Relaxed structures: Nb4Co3Ni3Al2

In Nb4Co3Ni3Al2, every Al atom was replaced by Ti, Cu or Ga. Each began in the structure of Nb4Co3Ni3Al2, and the atoms and the lattice relaxed within its symmetry.

Nb4Co3Ni3Ti2 (Pm), relaxed in PBEsol:
{"group": "Pm", "cell": {"a": 4.9, "b": 7.646, "c": 4.914, "beta": 119.75}, "sites": [["Co", "1a", 0.1752, 0, 0.3491], ["Co", "1a", 0.6502, 0, 0.8232], ["Co", "1b", 0.824, 0.5, 0.6505], ["Nb", "2c", 0.3348, 0.313, 0.6655], ["Nb", "2c", 0.6684, 0.1838, 0.3362], ["Ni", "1a", 0.1759, 0, 0.8257], ["Ni", "1b", 0.3474, 0.5, 0.1739], ["Ni", "1b", 0.8264, 0.5, 0.1762], ["Ti", "2c", 0.9973, 0.2484, 0.999]]}

Nb4Co3Ni3Ti2 (Pm), relaxed in HSE06:
{"group": "Pm", "cell": {"a": 4.927, "b": 7.603, "c": 4.96, "beta": 119.55}, "sites": [["Co", "1a", 0.1768, 0, 0.3505], ["Co", "1a", 0.6498, 0, 0.8228], ["Co", "1b", 0.8228, 0.5, 0.6475], ["Nb", "2c", 0.336, 0.3173, 0.6661], ["Nb", "2c", 0.6691, 0.1783, 0.3374], ["Ni", "1a", 0.1747, 0, 0.8261], ["Ni", "1b", 0.3471, 0.5, 0.1729], ["Ni", "1b", 0.8248, 0.5, 0.1745], ["Ti", "2c", 0.997, 0.2474, 0.9993]]}

Nb4Co3Ni3Cu2 (Pm), relaxed in PBEsol:
{"group": "Pm", "cell": {"a": 4.763, "b": 7.629, "c": 4.782, "beta": 119.73}, "sites": [["Co", "1a", 0.1576, 0, 0.3391], ["Co", "1a", 0.6585, 0, 0.8278], ["Co", "1b", 0.8238, 0.5, 0.6542], ["Cu", "2c", 0.001, 0.2504, 0.0004], ["Nb", "2c", 0.3384, 0.3065, 0.6671], ["Nb", "2c", 0.6709, 0.189, 0.3401], ["Ni", "1a", 0.1709, 0, 0.8373], ["Ni", "1b", 0.3371, 0.5, 0.1586], ["Ni", "1b", 0.8316, 0.5, 0.1677]]}

Nb4Co3Ni3Cu2 (Pm), relaxed in HSE06 (doubtful: this method may have relaxed the cell to another structure than the given one):
{"group": "Pm", "cell": {"a": 4.75, "b": 7.713, "c": 4.789, "beta": 119.39}, "sites": [["Co", "1a", 0.1132, 0, 0.3288], ["Co", "1a", 0.6491, 0, 0.7811], ["Co", "1b", 0.7836, 0.5, 0.659], ["Cu", "2c", 0.0035, 0.2499, 0.0022], ["Nb", "2c", 0.351, 0.31, 0.6695], ["Nb", "2c", 0.6852, 0.1857, 0.3488], ["Ni", "1a", 0.1923, 0, 0.8557], ["Ni", "1b", 0.3315, 0.5, 0.136], ["Ni", "1b", 0.851, 0.5, 0.1984]]}

Nb4Co3Ni3Ga2 (Pm), relaxed in PBEsol:
{"group": "Pm", "cell": {"a": 4.826, "b": 7.625, "c": 4.847, "beta": 119.55}, "sites": [["Co", "1a", 0.1652, 0, 0.3457], ["Co", "1a", 0.6523, 0, 0.8244], ["Co", "1b", 0.82, 0.5, 0.6491], ["Ga", "2c", 0.0011, 0.2502, 0.0006], ["Nb", "2c", 0.3392, 0.3077, 0.6667], ["Nb", "2c", 0.6713, 0.188, 0.3395], ["Ni", "1a", 0.1714, 0, 0.833], ["Ni", "1b", 0.3404, 0.5, 0.1641], ["Ni", "1b", 0.8277, 0.5, 0.17]]}

Nb4Co3Ni3Ga2 (Pm), relaxed in HSE06:
{"group": "Pm", "cell": {"a": 4.828, "b": 7.62, "c": 4.87, "beta": 119.29}, "sites": [["Co", "1a", 0.1631, 0, 0.3452], ["Co", "1a", 0.651, 0, 0.8233], ["Co", "1b", 0.817, 0.5, 0.6489], ["Ga", "2c", 0.0018, 0.2501, 0.0004], ["Nb", "2c", 0.3419, 0.3096, 0.6674], ["Nb", "2c", 0.6731, 0.183, 0.3394], ["Ni", "1a", 0.1692, 0, 0.8313], ["Ni", "1b", 0.3398, 0.5, 0.1656], ["Ni", "1b", 0.8262, 0.5, 0.1712]]}

Nb4Co3Ni3Cu2 (Pm), held on the lattice of Nb4Co3Ni3Al2, relaxed in r2SCAN:
{"group": "Pm", "cell": {"a": 4.857, "b": 7.647, "c": 4.881, "beta": 119.5}, "sites": [["Co", "1a", 0.1522, 0, 0.3381], ["Co", "1a", 0.6562, 0, 0.8232], ["Co", "1b", 0.8202, 0.5, 0.6517], ["Cu", "2c", 0.0011, 0.2507, 0.0005], ["Nb", "2c", 0.3415, 0.3055, 0.6689], ["Nb", "2c", 0.6733, 0.1889, 0.3429], ["Ni", "1a", 0.1715, 0, 0.8381], ["Ni", "1b", 0.3368, 0.5, 0.1563], ["Ni", "1b", 0.8312, 0.5, 0.1681]]}

Nb4Co3Ni3Cu2 (Pm), held on the lattice of Nb4Co3Ni3Al2, relaxed in PBEsol:
{"group": "Pm", "cell": {"a": 4.839, "b": 7.602, "c": 4.861, "beta": 119.53}, "sites": [["Co", "1a", 0.1561, 0, 0.3403], ["Co", "1a", 0.6562, 0, 0.8255], ["Co", "1b", 0.8208, 0.5, 0.6513], ["Cu", "2c", 0.0007, 0.2505, 0.0002], ["Nb", "2c", 0.3403, 0.3053, 0.668], ["Nb", "2c", 0.6728, 0.1896, 0.342], ["Ni", "1a", 0.1716, 0, 0.8376], ["Ni", "1b", 0.3373, 0.5, 0.1571], ["Ni", "1b", 0.8305, 0.5, 0.1676]]}

Nb4Co3Ni3Cu2 (Pm), held on the lattice of Nb4Co3Ni3Al2, relaxed in HSE06 (doubtful: this method may have relaxed the cell to another structure than the given one):
{"group": "Pm", "cell": {"a": 4.841, "b": 7.573, "c": 4.884, "beta": 119.27}, "sites": [["Co", "1a", 0.1482, 0, 0.3333], ["Co", "1a", 0.6555, 0, 0.8271], ["Co", "1b", 0.7631, 0.5, 0.6486], ["Cu", "2c", 0.0019, 0.2547, 0.0003], ["Nb", "2c", 0.3597, 0.3013, 0.6692], ["Nb", "2c", 0.6799, 0.1786, 0.3427], ["Ni", "1a", 0.1671, 0, 0.835], ["Ni", "1b", 0.3313, 0.5, 0.1242], ["Ni", "1b", 0.8518, 0.5, 0.2071]]}
